Relaxed structures: CuAsO4

In CuAsO4, every As atom was replaced by P or Bi. Each began in the structure of CuAsO4, and the atoms and the lattice relaxed within its symmetry.

CuAsO4 (I-4), relaxed in PBEsol (VASP):
{"group": "I-4", "cell": {"a": 5.64, "c": 4.858}, "sites": [["As", "2d", 0, 0.5, 0.75], ["Cu", "2a", 0, 0, 0], ["O", "8g", 0.1364, 0.2929, 0.9583]]}

CuAsO4 (I-4), relaxed in WC (Quantum ESPRESSO):
{"group": "I-4", "cell": {"a": 5.631, "c": 4.876}, "sites": [["As", "2d", 0, 0.5, 0.75], ["Cu", "2a", 0, 0, 0], ["O", "8g", 0.1387, 0.2924, 0.9592]]}

CuPO4 (I-4), relaxed in r2SCAN (VASP) (doubtful: two programs disagree under PBEsol):
{"group": "I-4", "cell": {"a": 5.515, "c": 4.685}, "sites": [["Cu", "2a", 0, 0, 0], ["O", "8g", 0.1229, 0.3059, 0.9367], ["P", "2d", 0, 0.5, 0.75]]}

CuPO4 (I-4), relaxed in PBEsol (VASP) (doubtful: two programs disagree under PBEsol):
{"group": "I-4", "cell": {"a": 5.513, "c": 4.772}, "sites": [["Cu", "2a", 0, 0, 0], ["O", "8g", 0.126, 0.3044, 0.9327], ["P", "2d", 0, 0.5, 0.75]]}

CuPO4 (I-4), relaxed in WC (Quantum ESPRESSO):
{"group": "I-4", "cell": {"a": 5.501, "c": 4.774}, "sites": [["Cu", "2a", 0, 0, 0], ["O", "8g", 0.1274, 0.3045, 0.9337], ["P", "2d", 0, 0.5, 0.75]]}

CuBiO4 (I-4), unstable to distortion according to a learned potential, relaxed in PBEsol (VASP):
{"group": "I-4", "cell": {"a": 5.707, "c": 5.138}, "sites": [["Bi", "2d", 0, 0.5, 0.75], ["Cu", "2a", 0, 0, 0], ["O", "8g", 0.1651, 0.2713, 0.0052]]}

CuBiO4 (I-4), unstable to distortion according to a learned potential, relaxed in WC (Quantum ESPRESSO):
{"group": "I-4", "cell": {"a": 5.71, "c": 5.147}, "sites": [["Bi", "2d", 0, 0.5, 0.75], ["Cu", "2a", 0, 0, 0], ["O", "8g", 0.165, 0.2711, 0.0047]]}

CuPO4 (I-4), held on the lattice of CuAsO4, relaxed in r2SCAN (VASP):
{"group": "I-4", "cell": {"a": 5.635, "c": 4.843}, "sites": [["Cu", "2a", 0, 0, 0], ["O", "8g", 0.1133, 0.3037, 0.9288], ["P", "2d", 0, 0.5, 0.75]]}

CuPO4 (I-4), held on the lattice of CuAsO4, relaxed in PBEsol (VASP):
{"group": "I-4", "cell": {"a": 5.641, "c": 4.858}, "sites": [["Cu", "2a", 0, 0, 0], ["O", "8g", 0.1152, 0.3024, 0.9281], ["P", "2d", 0, 0.5, 0.75]]}

CuPO4 (I-4), held on the lattice of CuAsO4, relaxed in WC (Quantum ESPRESSO):
{"group": "I-4", "cell": {"a": 5.631, "c": 4.878}, "sites": [["Cu", "2a", 0, 0, 0], ["O", "8g", 0.1164, 0.3023, 0.9283], ["P", "2d", 0, 0.5, 0.75]]}
